Crystal record: CrOsO6 (P4/mmm)

This crystal was modelled from WReO6 (P4/mmm; itself made from ReO3 by substitution) by replacing Re by Os, then replacing W by Cr.

We optimised the atoms and lattice with plane-wave PBEsol in VASP, keeping the symmetry. For comparison we relaxed it with the machine-learned potential PET-OMAD-S.

Computing times, on virtual CPUs of a shared server
Method | k-points | One run
PBEsol (VASP) | 10×10×5 | 3.8 min on 1 CPU
r2SCAN (VASP) | 10×10×5 | 6.5 min on 2 CPUs
PET-OMAD-S | n/a | under 1 s on 1 CPU
One run is the wall time to compute the 8-atom cell from scratch, at fixed geometry with those k-points, plus any analysis of its bands, orbitals and charges, which differs between methods.

A machine-learned potential finds that this structure, once disturbed, distorts and gains at least 21 meV per atom. The density of states is a broadened average over interpolated bands, and can be 20% or more from the value at the Fermi level itself. The properties listed below are for a state with no moment on Cr.

The crystal is tetragonal (P4/mmm). Its primitive cell in extended XYZ format, in Å:
8
Lattice="0 3.6742 0 0 0 3.6742 7.3193 0 0" pbc="T T T"
O 0 0 1.837
O 0 1.837 0
O 1.839 0 0
O 3.66 0 1.837
O 3.66 1.837 0
O 5.481 0 0
Cr 3.66 0 0
Os 0 0 0

Property | PBEsol | PET-OMAD-S
Formation energy (eV/atom) | −1.199 | n/a
Volume per atom (Å³) | 12.35 | 12.25
Bulk modulus (GPa) | n/a | 213
Density of states at E_F (states/eV per atom) | 0.39 | n/a

It has no band gap in PBEsol, and the states at the Fermi level are mainly O p, Os d and Cr d.

At 0 K, PET-OMAD-S finds it unstable, with imaginary vibration at the zone centre (down to 348i cm⁻¹).